Computed properties of MnBN2 (P-6m2)

MnBN2 was built from FeBN2 (P-6m2; itself made from BN by substitution) by replacing Fe by Mn.

We optimised the atoms and lattice with plane-wave rVV10 in our DFT code, keeping the symmetry. For comparison we relaxed it with LDA (VASP).

Computing times, on virtual CPUs of a shared Intel Xeon (Granite Rapids) server
Method | k-points | One run
rVV10 (our DFT code) | 15×15×6 | 21 s on 1 CPU
LDA (VASP) | 15×15×6 | not given
r2SCAN (our DFT code) | 15×15×6 | 23 s on 1 CPU
One run is the wall time to compute the 4-atom cell from scratch, at fixed geometry with those k-points, plus any analysis of its bands, orbitals and charges, which differs between methods.

A machine-learned potential finds that this structure, once disturbed, distorts and gains at least 516 meV per atom. The density of states is a broadened average over interpolated bands, and can be 20% or more from the value at the Fermi level itself. The properties listed below are for a state with no moment on Mn. The formation energy's elemental references include antiferromagnetic fcc Mn. The Fermi velocity is from interpolated bands, which at times puts it 10 to 20% too low. The geometry comes from the rVV10 functional, which tends to make lattice constants too large, by up to about 3%.

The crystal is hexagonal (P-6m2). Its primitive cell in POSCAR format:
MnBN2
1.0
2.8366 0 0
-1.4183 2.4566 0
0 0 7.2663
B N Mn
1 2 1
Direct
0 0 0.5
0.6667 0.3333 0
0.3333 0.6667 0.5
0 0 0

Property | rVV10 | LDA
Formation energy (eV/atom) | −0.042 | −0.241
Volume per atom (Å³) | 12.66 | 12.12
Density of states at E_F (states/eV per atom) | 0.17 | 0.16
Highest phonon at Γ (cm⁻¹) | 1094 | n/a
Mean Fermi velocity (10⁵ m/s) | 0.8 | 0.8

It has no band gap in rVV10, and the states at the Fermi level are mainly Mn d.

At 0 K, rVV10 finds it unstable, with imaginary vibration at the zone centre (down to 27i cm⁻¹).